Relaxed structures: Ti5SnN6

In Ti5SnN6, every N atom was replaced by C, P or As. Each began in the structure of Ti5SnN6, and the atoms and the lattice relaxed within its symmetry.

Ti5SnC6 (C2/m), held on the lattice of Ti5SnN6, relaxed in PBE:
{"group": "C2/m", "cell": {"a": 15.861, "b": 3.05, "c": 5.396, "beta": 109.84}, "sites": [["C", "4i", 0.0865, 0.5, 0.7408], ["C", "4i", 0.0887, 0, 0.2643], ["C", "4i", 0.2489, 0.5, 0.2462], ["Sn", "2b", 0, 0.5, 0], ["Ti", "2c", 0, 0, 0.5], ["Ti", "4i", 0.1681, 0, 0.9979], ["Ti", "4i", 0.1687, 0.5, 0.5032]]}
